Relaxed structures: SnHg2Zn3Se6

In SnHg2Zn3Se6, every Zn atom was replaced by Be, Mg or Cd. Each began in the structure of SnHg2Zn3Se6, and the atoms and the lattice relaxed within its symmetry.

SnHg2Zn3Se6 (C2), unstable to distortion according to a learned potential, relaxed in r2SCAN (VASP):
{"group": "C2", "cell": {"a": 6.846, "b": 11.807, "c": 6.83, "beta": 109.14}, "sites": [["Hg", "2a", 0, 0.3351, 0], ["Hg", "2a", 0, 0.9951, 0], ["Se", "4c", 0.2258, 0.6601, 0.7554], ["Se", "4c", 0.2322, 0.3269, 0.7343], ["Se", "4c", 0.2475, 0.5144, 0.2736], ["Sn", "2b", 0, 0.8332, 0.5], ["Zn", "2a", 0, 0.6669, 0], ["Zn", "2b", 0, 0.1647, 0.5], ["Zn", "2b", 0, 0.5022, 0.5]]}

SnHg2Be3Se6 (C2), relaxed in PBEsol (VASP):
{"group": "C2", "cell": {"a": 5.991, "b": 14.908, "c": 6.967, "beta": 101.88}, "sites": [["Be", "2a", 0, 0.7862, 0], ["Be", "2b", 0, 0.066, 0.5], ["Be", "2b", 0, 0.5311, 0.5], ["Hg", "2a", 0, 0.1176, 0], ["Hg", "2a", 0, 0.3881, 0], ["Se", "4c", 0.2182, 0.2858, 0.786], ["Se", "4c", 0.2308, 0.4732, 0.3208], ["Se", "4c", 0.2411, 0.1323, 0.3399], ["Sn", "2b", 0, 0.8284, 0.5]]}

SnHg2Mg3Se6 (C2), relaxed in PBEsol (VASP):
{"group": "C2", "cell": {"a": 6.876, "b": 12.026, "c": 6.853, "beta": 108.95}, "sites": [["Hg", "2a", 0, 0.0012, 0], ["Hg", "2a", 0, 0.3341, 0], ["Mg", "2a", 0, 0.6681, 0], ["Mg", "2b", 0, 0.1649, 0.5], ["Mg", "2b", 0, 0.4976, 0.5], ["Se", "4c", 0.2397, 0.3291, 0.7486], ["Se", "4c", 0.2404, 0.6601, 0.7466], ["Se", "4c", 0.2448, 0.5114, 0.2604], ["Sn", "2b", 0, 0.8329, 0.5]]}

SnHg2Cd3Se6 (C2), unstable to distortion according to a learned potential, relaxed in PBEsol (VASP):
{"group": "C2", "cell": {"a": 6.965, "b": 12.082, "c": 6.957, "beta": 109.16}, "sites": [["Cd", "2a", 0, 0.6688, 0], ["Cd", "2b", 0, 0.1658, 0.5], ["Cd", "2b", 0, 0.5005, 0.5], ["Hg", "2a", 0, 0.334, 0], ["Hg", "2a", 0, 0.9981, 0], ["Se", "4c", 0.2441, 0.665, 0.7502], ["Se", "4c", 0.2452, 0.3314, 0.7456], ["Se", "4c", 0.2499, 0.504, 0.2554], ["Sn", "2b", 0, 0.8318, 0.5]]}

SnHg2Cd3Se6 (C2), held on the lattice of SnHg2Zn3Se6, relaxed in r2SCAN (VASP):
{"group": "C2", "cell": {"a": 6.838, "b": 11.824, "c": 6.833, "beta": 109.16}, "sites": [["Cd", "2a", 0, 0.6682, 0], ["Cd", "2b", 0, 0.1662, 0.5], ["Cd", "2b", 0, 0.4997, 0.5], ["Hg", "2a", 0, 0.334, 0], ["Hg", "2a", 0, 0.999, 0], ["Se", "4c", 0.244, 0.6653, 0.7489], ["Se", "4c", 0.2467, 0.3312, 0.7455], ["Se", "4c", 0.2495, 0.5037, 0.2559], ["Sn", "2b", 0, 0.8324, 0.5]]}

SnHg2Cd3Se6 (C2), held on the lattice of SnHg2Zn3Se6, relaxed in PBEsol (VASP):
{"group": "C2", "cell": {"a": 6.771, "b": 11.693, "c": 6.773, "beta": 109.46}, "sites": [["Cd", "2a", 0, 0.6692, 0], ["Cd", "2b", 0, 0.1658, 0.5], ["Cd", "2b", 0, 0.5002, 0.5], ["Hg", "2a", 0, 0.3339, 0], ["Hg", "2a", 0, 0.9976, 0], ["Se", "4c", 0.246, 0.3316, 0.7456], ["Se", "4c", 0.2461, 0.665, 0.7502], ["Se", "4c", 0.2484, 0.5038, 0.254], ["Sn", "2b", 0, 0.8326, 0.5]]}
